Relaxed structures: ScPdSn

A uniaxial stress strained ScPdSn along [0001]. Positive strain is tensile. The atoms and the rest of the lattice relaxed, so that the only stress is the imposed one.

ScPdSn (P-62m), relaxed in r2SCAN (VASP):
{"group": "P-62m", "cell": {"a": 7.516, "c": 3.589}, "sites": [["Pd", "1a", 0, 0, 0], ["Pd", "2d", "1/3", "2/3", 0.5], ["Sc", "3f", 0, 0.6081, 0], ["Sn", "3g", 0, 0.2748, 0.5]]}

ScPdSn (P-62m), -2% uniaxial strain along [0001], relaxed in r2SCAN (VASP):
{"group": "P-62m", "cell": {"a": 7.565, "c": 3.517}, "sites": [["Pd", "1a", 0, 0, 0], ["Pd", "2d", "1/3", "2/3", 0.5], ["Sc", "3f", 0, 0.6101, 0], ["Sn", "3g", 0, 0.277, 0.5]]}

ScPdSn (P-62m), -2% uniaxial strain along [0001], relaxed in PBEsol (GPAW):
{"group": "P-62m", "cell": {"a": 7.513, "c": 3.46}, "sites": [["Pd", "1a", 0, 0, 0], ["Pd", "2d", "1/3", "2/3", 0.5], ["Sc", "3f", 0, 0.61, 0], ["Sn", "3g", 0, 0.2774, 0.5]]}

ScPdSn (P-62m), -1% uniaxial strain along [0001], relaxed in r2SCAN (VASP):
{"group": "P-62m", "cell": {"a": 7.541, "c": 3.553}, "sites": [["Pd", "1a", 0, 0, 0], ["Pd", "2d", "1/3", "2/3", 0.5], ["Sc", "3f", 0, 0.6091, 0], ["Sn", "3g", 0, 0.2759, 0.5]]}

ScPdSn (P-62m), -1% uniaxial strain along [0001], relaxed in PBEsol (GPAW):
{"group": "P-62m", "cell": {"a": 7.488, "c": 3.495}, "sites": [["Pd", "1a", 0, 0, 0], ["Pd", "2d", "1/3", "2/3", 0.5], ["Sc", "3f", 0, 0.609, 0], ["Sn", "3g", 0, 0.2763, 0.5]]}

ScPdSn (P-62m), +1% uniaxial strain along [0001], relaxed in r2SCAN (VASP):
{"group": "P-62m", "cell": {"a": 7.491, "c": 3.624}, "sites": [["Pd", "1a", 0, 0, 0], ["Pd", "2d", "1/3", "2/3", 0.5], ["Sc", "3f", 0, 0.607, 0], ["Sn", "3g", 0, 0.2737, 0.5]]}

ScPdSn (P-62m), +1% uniaxial strain along [0001], relaxed in PBEsol (GPAW):
{"group": "P-62m", "cell": {"a": 7.439, "c": 3.566}, "sites": [["Pd", "1a", 0, 0, 0], ["Pd", "2d", "1/3", "2/3", 0.5], ["Sc", "3f", 0, 0.607, 0], ["Sn", "3g", 0, 0.2742, 0.5]]}

ScPdSn (P-62m), +2% uniaxial strain along [0001], relaxed in r2SCAN (VASP):
{"group": "P-62m", "cell": {"a": 7.463, "c": 3.66}, "sites": [["Pd", "1a", 0, 0, 0], ["Pd", "2d", "1/3", "2/3", 0.5], ["Sc", "3f", 0, 0.6059, 0], ["Sn", "3g", 0, 0.2724, 0.5]]}

ScPdSn (P-62m), +2% uniaxial strain along [0001], relaxed in PBEsol (GPAW):
{"group": "P-62m", "cell": {"a": 7.414, "c": 3.601}, "sites": [["Pd", "1a", 0, 0, 0], ["Pd", "2d", "1/3", "2/3", 0.5], ["Sc", "3f", 0, 0.606, 0], ["Sn", "3g", 0, 0.2731, 0.5]]}

ScPdSn (P-62m), +2% uniaxial strain along [0001], other dimensions held, relaxed in r2SCAN (VASP):
{"group": "P-62m", "cell": {"a": 7.516, "c": 3.66}, "sites": [["Pd", "1a", 0, 0, 0], ["Pd", "2d", "1/3", "2/3", 0.5], ["Sc", "3f", 0, 0.6068, 0], ["Sn", "3g", 0, 0.2731, 0.5]]}

ScPdSn (P-62m), +2% uniaxial strain along [0001], other dimensions held, relaxed in PBEsol (GPAW):
{"group": "P-62m", "cell": {"a": 7.464, "c": 3.601}, "sites": [["Pd", "1a", 0, 0, 0], ["Pd", "2d", "1/3", "2/3", 0.5], ["Sc", "3f", 0, 0.6067, 0], ["Sn", "3g", 0, 0.2736, 0.5]]}
